Relaxed structures: SnSi5

Films of SnSi5 with (11-20) faces were cut to different thicknesses. Hydrogen caps every broken bond. Indices refer to the conventional cell of the ordered crystal (P3m1). On the cubic axes of the simpler crystal in which Si and Sn aren't told apart, (11-20) is of the type {110}. The in-plane lattice was held at the bulk's, and all atoms relaxed.

The (11-20) surface of SnSi5 (P3m1), 6.0 Å film, hydrogen-capped, relaxed in PBEsol (VASP):
30
Lattice="9.7559 0 0 0 6.8755 0 0 0 19.7447" pbc="T T F"
H 1.232 2.147 6.384
H 1.406 4.86 6.565
H 4.388 2.795 6.749
H 7.384 0.54 6.754
H 7.738 4.072 6.751
H 4.776 6.343 6.756
Sn 0.792 1.172 7.739
Si 1.813 5.707 7.743
Si 7.976 1.177 7.986
Si 7.234 3.416 8.012
Si 4.886 3.46 8.009
Si 4.143 5.702 7.967
Si 4.869 0.012 9.872
Si 1.749 2.235 9.872
Si 4.093 2.261 9.872
Sn 0.863 4.631 9.872
Si 8.025 4.616 9.872
Si 7.234 6.856 9.872
Si 7.234 3.416 11.732
Si 4.886 3.46 11.736
Si 7.976 1.177 11.759
Si 4.143 5.702 11.778
Sn 0.792 1.172 12.006
Si 1.813 5.707 12.002
H 7.384 0.54 12.991
H 4.388 2.795 12.995
H 7.738 4.072 12.994
H 4.776 6.343 12.988
H 1.406 4.86 13.18
H 1.232 2.147 13.361
